Relaxed structures: NbPt5

In NbPt5, a fraction x of the Nb atoms was replaced by Ta. Every composition used one cell of 12 atoms with 2 of these sites, and the atoms and the lattice relaxed.

NbPt5 (P2/m), relaxed in r2SCAN (our DFT code):
{"group": "P2/m", "cell": {"a": 3.94, "b": 4.007, "c": 6.233, "beta": 108.42}, "sites": [["Nb", "1a", 0, 0, 0], ["Pt", "1e", 0.5, 0.5, 0], ["Pt", "2m", 0.3413, 0, 0.682], ["Pt", "2n", 0.1643, 0.5, 0.329]]}

NbPt5 (P2/m), relaxed in PBEsol (our DFT code):
{"group": "P2/m", "cell": {"a": 3.918, "b": 3.976, "c": 6.205, "beta": 108.4}, "sites": [["Nb", "1a", 0, 0, 0], ["Pt", "1e", 0.5, 0.5, 0], ["Pt", "2m", 0.3406, 0, 0.6806], ["Pt", "2n", 0.1645, 0.5, 0.3293]]}

NbPt5 (P2/m), relaxed in optPBE-vdW (VASP):
{"group": "P2/m", "cell": {"a": 3.986, "b": 4.05, "c": 6.302, "beta": 108.43}, "sites": [["Nb", "1a", 0, 0, 0], ["Pt", "1e", 0.5, 0.5, 0], ["Pt", "2m", 0.3415, 0, 0.6823], ["Pt", "2n", 0.1641, 0.5, 0.3285]]}

NbPt5 (P2/m), relaxed in HSE06 (our DFT code):
{"group": "P2/m", "cell": {"a": 3.921, "b": 4.003, "c": 6.204, "beta": 108.42}, "sites": [["Nb", "1a", 0, 0, 0], ["Pt", "1e", 0.5, 0.5, 0], ["Pt", "2m", 0.3418, 0, 0.6828], ["Pt", "2n", 0.1641, 0.5, 0.3287]]}

TaNbPt10 (C2/m), relaxed in r2SCAN (our DFT code):
{"group": "C2/m", "cell": {"a": 7.878, "b": 8.019, "c": 6.228, "beta": 108.43}, "sites": [["Nb", "2b", 0, 0.5, 0], ["Pt", "4e", 0.25, 0.25, 0], ["Pt", "4i", 0.1705, 0, 0.6827], ["Pt", "4i", 0.1712, 0.5, 0.6825], ["Pt", "8j", 0.0821, 0.2498, 0.3288], ["Ta", "2a", 0, 0, 0]]}

TaNbPt10 (C2/m), relaxed in PBEsol (our DFT code):
{"group": "C2/m", "cell": {"a": 7.837, "b": 7.961, "c": 6.201, "beta": 108.41}, "sites": [["Nb", "2b", 0, 0.5, 0], ["Pt", "4e", 0.25, 0.25, 0], ["Pt", "4i", 0.1702, 0, 0.6811], ["Pt", "4i", 0.1706, 0.5, 0.6811], ["Pt", "8j", 0.0822, 0.2499, 0.3292], ["Ta", "2a", 0, 0, 0]]}

TaNbPt10 (C2/m), relaxed in optPBE-vdW (VASP):
{"group": "C2/m", "cell": {"a": 7.973, "b": 8.108, "c": 6.297, "beta": 108.45}, "sites": [["Nb", "2b", 0, 0.5, 0], ["Pt", "4e", 0.25, 0.25, 0], ["Pt", "4i", 0.1706, 0, 0.6829], ["Pt", "4i", 0.1711, 0.5, 0.6828], ["Pt", "8j", 0.082, 0.2499, 0.3284], ["Ta", "2a", 0, 0, 0]]}

TaNbPt10 (C2/m), relaxed in HSE06 (our DFT code):
{"group": "C2/m", "cell": {"a": 7.846, "b": 8.013, "c": 6.201, "beta": 108.43}, "sites": [["Nb", "2b", 0, 0.5, 0], ["Pt", "4e", 0.25, 0.25, 0], ["Pt", "4i", 0.1709, 0, 0.6832], ["Pt", "4i", 0.171, 0.5, 0.6832], ["Pt", "8j", 0.0821, 0.2498, 0.3287], ["Ta", "2a", 0, 0, 0]]}

TaPt5 (P2/m), relaxed in optPBE-vdW (VASP):
{"group": "P2/m", "cell": {"a": 3.988, "b": 4.058, "c": 6.293, "beta": 108.46}, "sites": [["Pt", "1e", 0.5, 0.5, 0], ["Pt", "2m", 0.342, 0, 0.6834], ["Pt", "2n", 0.164, 0.5, 0.3282], ["Ta", "1a", 0, 0, 0]]}
